Monoclinic AlGaSn2Te2 from first principles

This crystal was modelled from GaSnTe (R-3m) by replacing 50% of the Ga by Al in an ordered pattern.

Structure relaxed by rVV10 in our DFT code. Relaxed separately: r2SCAN+D3(BJ) (our DFT code) and the hybrid HSE06+D3(BJ) (our DFT code).

Computing times, on virtual CPUs of a shared AMD EPYC server
Method | k-points | One run
rVV10 (our DFT code) | 7×4×3 | 88 s on 1 CPU
r2SCAN+D3(BJ) (our DFT code) | 7×4×3 | 64 s on 1 CPU
TASK (VASP) | 7×4×3 | not given
HSE06+D3(BJ) (our DFT code) | 7×4×3 | 74 s on 6 CPUs
One run is the wall time to compute the 12-atom cell from scratch, at fixed geometry with those k-points, plus any analysis of its bands, orbitals and charges, which differs between methods.

HSE06+D3(BJ) (our DFT code): In tests on layered crystals, this functional made a layer's own lattice about 1% too small, and put the layers about 3% too close. The density of states is a broadened average over interpolated bands, and can be 20% or more from the value at the Fermi level itself. The geometry comes from the rVV10 functional, which tends to make lattice constants too large, by up to about 3%.

The crystal is monoclinic (P2/m). Its primitive cell in POSCAR format:
AlGaSn2Te2
1.0
4.376 0 0
0 -7.5918 0.0004
0 2.5313 -12.197
Ga Al Sn Te
2 2 4 4
Direct
0 0.7514 0.2624
0 0.2486 0.7376
0.5 0.2589 0.2732
0.5 0.7411 0.7268
0 0.684 0.043
0.5 0.1807 0.0528
0 0.316 0.957
0.5 0.8193 0.9472
0 0.8785 0.6362
0.5 0.3802 0.6365
0 0.1215 0.3638
0.5 0.6198 0.3635

At 0 K, rVV10 finds no imaginary vibration at the zone centre. Its rVV10 energy of mixing from GaSnTe and AlSnTe in the R-3m structure is −4 meV/atom.

Property | Method and value
Formation energy (eV/atom) | rVV10 gives −0.182, r2SCAN+D3(BJ) gives −0.227, HSE06+D3(BJ) gives −0.201
Volume per atom (Å³) | rVV10 gives 33.77, r2SCAN+D3(BJ) gives 32.34, HSE06+D3(BJ) gives 30.85
Bulk modulus (GPa) | rVV10 gives 28, r2SCAN+D3(BJ) gives 27
Density of states within 0.4 eV of E_F (states/eV per atom) | rVV10 gives 0.16, r2SCAN+D3(BJ) gives 0.08
Shear modulus (GPa) | rVV10 gives 13, r2SCAN+D3(BJ) gives 15

It has no band gap in rVV10.